In3Mn3V2O14 (P31m)

The starting structure is that of Tl3V5O14 (P31m), with the V on one of its sites replaced by Mn, and Tl replaced by In.

VASP relaxed the atoms and the lattice in PBE+U, with PBE PAW potentials (O, V_pv, Mn_pv, In_d), a 520 eV cutoff, Gaussian smearing of 0.05 eV, U = 3.25 eV on V d, U = 3.9 eV on Mn d and 3×3×6 k-points along the computed cell's own vectors. r2SCAN was run once at that geometry, with no U, from the same starting spins. The spins are collinear and spin–orbit coupling is left out, so no moment has an orbital part. An atom's moment is the part within a sphere round it, so the atoms' moments needn't add up to the cell's. In a test, such moments on V to Ni lay typically 0.2 to 0.4 μB from measured ordered moments. In a test, a search of spin orders like the one below ended with antiparallel spins for three in four known antiferromagnets, and with parallel ones for seven in eight ferromagnets.

Computing times, on virtual CPUs of a shared Intel Xeon server
Method | k-points | Work | Runs | Total CPU time
PBE+U (VASP) | 3×3×6 | 1 cell of 22 atoms, relaxed | 7 | 3 h
r2SCAN (VASP) | 3×3×6 | 1 cell of 22 atoms, fixed geometry | 1 | 60 min
A total includes any relaxation, mostly from another method's geometry, and further runs for band edges, spin states, other properties or references, whose cells and meshes can differ.

A machine-learned potential finds that the relaxed structure, once disturbed, distorts and gains about 151 meV per atom or more. The atoms moved far, or the cell changed much in shape, as it relaxed. So its bonds may not be those of the starting structure. In a metal, r2SCAN tends to overstate moments. The PBE+U formation energy is against the pure elements, each relaxed by the same method but with no U on V or Mn. It includes the fitted corrections of Wang et al. (2021) that the Materials Project uses: −0.687 eV for each O, −1.700 eV for each V and −1.668 eV for each Mn. In a test on known compounds, such values lay typically 0.05 eV per atom from measured enthalpies, and over 0.18 in one case of ten. It doesn't show whether the crystal is stable against other compounds.

The crystal is trigonal, P31m (No. 157), with a = 9.520 Å, c = 3.973 Å. These and the sites are of the conventional cell, and the computed one has 22 atoms.

Element | Site | Position | Spin moment in PBE+U (μB) | Spin moment in r2SCAN (μB)
O | 2b | 1/3, 2/3, 0.9874 | −0.03 | −0.01
O | 3c | 0, 0.2177, 0.8143 | −0.09 | −0.02
O | 3c | 0, 0.8265, 0.2679 | −0.12 | −0.06
O | 6d | 0.2375, 0.4515, 0.4840 | −0.03 | −0.01
V | 2b | 1/3, 2/3, 0.4088 | 0.06 | 0.06
Mn | 3c | 0, 0.2390, 0.3150 | 4.10 | 3.89
In | 3c | 0, 0.7401, 0.7705 | 0.02 | 0.02

Property | Method and value
Net spin moment of the 22-atom cell | PBE+U gives 12.00 μB, r2SCAN gives 11.99 μB
Formation energy | PBE+U gives −1.817 eV/atom
Volume | PBE+U gives 14.17 Å³ per atom

In PBE+U the state given has parallel spins, and no gap or one of under 0.1 eV. Its spins started with sizes of 3 μB on V and 5 μB on Mn. The crystal was first relaxed from a start with parallel spins, and one other pattern of signs was then tried at that geometry. The first state is the one given. The other had antiparallel spins that don't cancel, with a net moment of 3.67 μB for this cell, and lay 129 meV per atom of Mn above it. An order that wasn't tried may lie lower. The relaxation kept the symmetry of the atoms and their starting spins. Any distortions of under 0.02 Å were then averaged out.